Relaxed structures: Li3Ag2

Films of Li3Ag2 with (110) faces were cut to different thicknesses. Each has the bulk's composition, and bare surfaces. The in-plane lattice was held at the bulk's, and all atoms relaxed.

Li3Ag2 (P4/mmm), relaxed in PBEsol (GPAW):
{"group": "P4/mmm", "cell": {"a": 3.172, "c": 15.754}, "sites": [["Ag", "2g", 0, 0, 0.2115], ["Ag", "2g", 0, 0, 0.4044], ["Li", "1a", 0, 0, 0], ["Li", "1d", 0.5, 0.5, 0.5], ["Li", "2h", 0.5, 0.5, 0.1167], ["Li", "2h", 0.5, 0.5, 0.3077]]}

The (110) surface of Li3Ag2 (P4/mmm), 4.5 Å film, relaxed in PBEsol (GPAW):
20
Lattice="15.7519 0 0 0 4.4859 0 0 0 15.2322" pbc="T T F"
Li 4.898 0 6.058
Li 7.876 0 6.092
Li 10.854 0 6.058
Li 1.89 0 6.34
Li 13.862 0 6.34
Li 0 2.243 6.594
Ag 3.502 2.243 6.804
Ag 6.414 2.243 6.814
Ag 9.338 2.243 6.814
Ag 12.25 2.243 6.804
Ag 3.502 0 8.429
Ag 6.414 0 8.418
Ag 9.338 0 8.418
Ag 12.25 0 8.429
Li 0 0 8.638
Li 1.89 2.243 8.893
Li 13.862 2.243 8.893
Li 7.876 2.243 9.14
Li 4.898 2.243 9.175
Li 10.854 2.243 9.175

The (110) surface of Li3Ag2 (P4/mmm), 6.7 Å film, relaxed in PBEsol (GPAW):
30
Lattice="15.7519 0 0 0 4.4859 0 0 0 17.4644" pbc="T T F"
Li 4.837 0 6.33
Li 10.915 0 6.33
Li 0 2.243 6.272
Li 1.864 0 6.433
Li 7.876 0 6.369
Li 13.888 0 6.433
Ag 3.329 2.243 6.708
Ag 6.384 2.243 6.655
Ag 9.368 2.243 6.655
Ag 12.423 2.243 6.708
Li 0 0 8.732
Ag 3.327 0 8.732
Ag 6.376 0 8.732
Ag 9.376 0 8.732
Ag 12.425 0 8.732
Li 1.689 2.243 8.732
Li 4.865 2.243 8.732
Li 7.876 2.243 8.732
Li 10.887 2.243 8.732
Li 14.063 2.243 8.732
Ag 3.329 2.243 10.756
Ag 6.384 2.243 10.809
Ag 9.368 2.243 10.809
Ag 12.423 2.243 10.756
Li 1.864 0 11.031
Li 13.888 0 11.031
Li 4.837 0 11.134
Li 7.876 0 11.095
Li 10.915 0 11.134
Li 0 2.243 11.192

The (110) surface of Li3Ag2 (P4/mmm), 8.9 Å film, relaxed in PBEsol (GPAW):
40
Lattice="15.7519 0 0 0 4.4859 0 0 0 19.6965" pbc="T T F"
Li 7.876 0 6.018
Li 4.895 0 6.092
Li 10.857 0 6.092
Li 1.94 0 6.259
Li 13.812 0 6.259
Li 0 2.243 6.492
Ag 3.49 2.243 6.739
Ag 6.413 2.243 6.68
Ag 9.339 2.243 6.68
Ag 12.262 2.243 6.739
Ag 6.405 0 8.41
Ag 9.347 0 8.41
Ag 3.414 0 8.526
Ag 12.338 0 8.526
Li 0 0 8.581
Li 1.877 2.243 8.825
Li 13.875 2.243 8.825
Li 4.947 2.243 8.949
Li 10.805 2.243 8.949
Li 7.876 2.243 8.96
Li 4.947 0 10.748
Li 7.876 0 10.737
Li 10.805 0 10.748
Li 1.877 0 10.871
Li 13.875 0 10.871
Li 0 2.243 11.116
Ag 3.414 2.243 11.17
Ag 12.338 2.243 11.17
Ag 6.405 2.243 11.286
Ag 9.347 2.243 11.286
Ag 3.49 0 12.958
Ag 6.413 0 13.017
Ag 9.339 0 13.017
Ag 12.262 0 12.958
Li 0 0 13.204
Li 1.94 2.243 13.437
Li 13.812 2.243 13.437
Li 4.895 2.243 13.604
Li 10.857 2.243 13.604
Li 7.876 2.243 13.679
